Relaxed structures: VPt5Ni6

Films of VPt5Ni6 with (001) faces were cut to different thicknesses. Each has the bulk's composition, and bare surfaces. Indices refer to the conventional cell of the ordered crystal (Immm). On the tetragonal axes of the simpler crystal in which V and Pt aren't told apart, (001) is of the type {110}. The in-plane lattice was held at the bulk's, and all atoms relaxed.

The (001) surface of VPt5Ni6 (Immm), 5.6 Å film, spin-polarized, relaxed in PBEsol:
12
Lattice="3.7353 0 0 0 7.1375 0 0 0 16.7543" pbc="T T F"
Pt 0 0 6.506
Pt 0 3.569 6.604
Ni 1.868 1.82 6.652
Ni 1.868 5.317 6.652
Pt 1.868 0 8.377
Ni 0 1.793 8.377
V 1.868 3.569 8.377
Ni 0 5.344 8.377
Ni 1.868 1.82 10.102
Ni 1.868 5.317 10.102
Pt 0 0 10.249
Pt 0 3.569 10.15

The (001) surface of VPt5Ni6 (Immm), 5.6 Å film, spin-polarized, relaxed in r2SCAN (doubtful):
12
Lattice="3.7586 0 0 0 7.1361 0 0 0 16.7543" pbc="T T F"
Pt 0 0 6.489
Ni 1.879 1.81 6.626
Pt 0 3.568 6.589
Ni 1.879 5.327 6.626
Pt 1.879 0 8.377
Ni 0 1.784 8.377
V 1.879 3.568 8.377
Ni 0 5.352 8.377
Ni 1.879 1.81 10.128
Ni 1.879 5.327 10.128
Pt 0 3.568 10.165
Pt 0 0 10.265

The (001) surface of VPt5Ni6 (Immm), 11.3 Å film, relaxed in PBEsol:
24
Lattice="3.7353 0 0 0 7.1375 0 0 0 22.3998" pbc="T T F"
Pt 0 0 6.533
Pt 0 3.569 6.57
Ni 1.868 1.804 6.654
Ni 1.868 5.333 6.654
V 1.868 3.569 8.306
Pt 1.868 0 8.401
Ni 0 1.814 8.37
Ni 0 5.324 8.37
Ni 1.868 1.806 10.238
Pt 0 3.569 10.164
Ni 1.868 5.331 10.238
Pt 0 0 10.272
Pt 1.868 3.569 12.128
Pt 1.868 0 12.236
Ni 0 1.762 12.162
Ni 0 5.375 12.162
Ni 1.868 1.755 14.03
Pt 0 3.569 13.999
Ni 1.868 5.383 14.03
V 0 0 14.093
Ni 0 1.764 15.746
Ni 0 5.373 15.746
Pt 1.868 0 15.83
Pt 1.868 3.569 15.867

The (001) surface of VPt5Ni6 (Immm), 11.3 Å film, relaxed in r2SCAN:
24
Lattice="3.7586 0 0 0 7.1361 0 0 0 22.3998" pbc="T T F"
Pt 0 0 6.507
Pt 0 3.568 6.536
Ni 1.879 1.806 6.623
Ni 1.879 5.33 6.623
Ni 0 1.814 8.348
V 1.879 3.568 8.282
Ni 0 5.322 8.348
Pt 1.879 0 8.386
Pt 0 3.568 10.149
Ni 1.879 1.808 10.232
Ni 1.879 5.329 10.232
Pt 0 0 10.265
Pt 1.879 3.568 12.134
Ni 0 1.76 12.168
Ni 0 5.376 12.168
Pt 1.879 0 12.251
Pt 0 3.568 14.014
V 0 0 14.118
Ni 1.879 1.754 14.052
Ni 1.879 5.383 14.052
Ni 0 1.762 15.777
Ni 0 5.374 15.777
Pt 1.879 0 15.864
Pt 1.879 3.568 15.892

The (001) surface of VPt5Ni6 (Immm), 16.9 Å film, relaxed in PBEsol:
36
Lattice="3.7353 0 0 0 7.1375 0 0 0 28.0453" pbc="T T F"
Pt 0 0 6.532
Pt 0 3.569 6.573
Ni 1.868 1.807 6.657
Ni 1.868 5.33 6.657
V 1.868 3.569 8.315
Pt 1.868 0 8.401
Ni 0 1.814 8.37
Ni 0 5.324 8.37
Ni 1.868 1.809 10.24
Pt 0 3.569 10.17
Ni 1.868 5.329 10.24
Pt 0 0 10.268
Pt 1.868 3.569 12.142
Pt 1.868 0 12.224
Ni 0 1.766 12.169
Ni 0 5.372 12.169
V 0 0 14.023
Ni 1.868 1.747 14.023
Pt 0 3.569 14.023
Ni 1.868 5.39 14.023
Pt 1.868 0 15.821
Ni 0 1.766 15.877
Pt 1.868 3.569 15.903
Ni 0 5.372 15.877
Pt 0 0 17.777
Ni 1.868 1.809 17.805
Ni 1.868 5.329 17.805
Pt 0 3.569 17.876
Pt 1.868 0 19.645
Ni 0 1.814 19.675
V 1.868 3.569 19.731
Ni 0 5.324 19.675
Ni 1.868 1.807 21.388
Ni 1.868 5.33 21.388
Pt 0 0 21.513
Pt 0 3.569 21.473

The (001) surface of VPt5Ni6 (Immm), 16.9 Å film, relaxed in r2SCAN:
36
Lattice="3.7586 0 0 0 7.1361 0 0 0 28.0453" pbc="T T F"
Pt 0 0 6.487
Pt 0 3.568 6.521
Ni 1.879 1.809 6.606
Ni 1.879 5.327 6.606
Ni 0 1.814 8.328
V 1.879 3.568 8.274
Ni 0 5.322 8.328
Pt 1.879 0 8.366
Pt 0 3.568 10.135
Pt 0 0 10.242
Ni 1.879 1.811 10.215
Ni 1.879 5.325 10.215
Pt 1.879 3.568 12.13
Pt 1.879 0 12.217
Ni 0 1.764 12.157
Ni 0 5.372 12.157
V 0 0 14.023
Ni 1.879 1.748 14.023
Pt 0 3.568 14.023
Ni 1.879 5.388 14.023
Pt 1.879 0 15.828
Ni 0 1.764 15.889
Pt 1.879 3.568 15.915
Ni 0 5.372 15.889
Pt 0 0 17.804
Ni 1.879 1.811 17.831
Ni 1.879 5.325 17.831
Pt 0 3.568 17.91
Pt 1.879 0 19.68
Ni 0 1.814 19.717
Ni 0 5.322 19.717
V 1.879 3.568 19.771
Ni 1.879 1.809 21.439
Ni 1.879 5.327 21.439
Pt 0 3.568 21.524
Pt 0 0 21.558
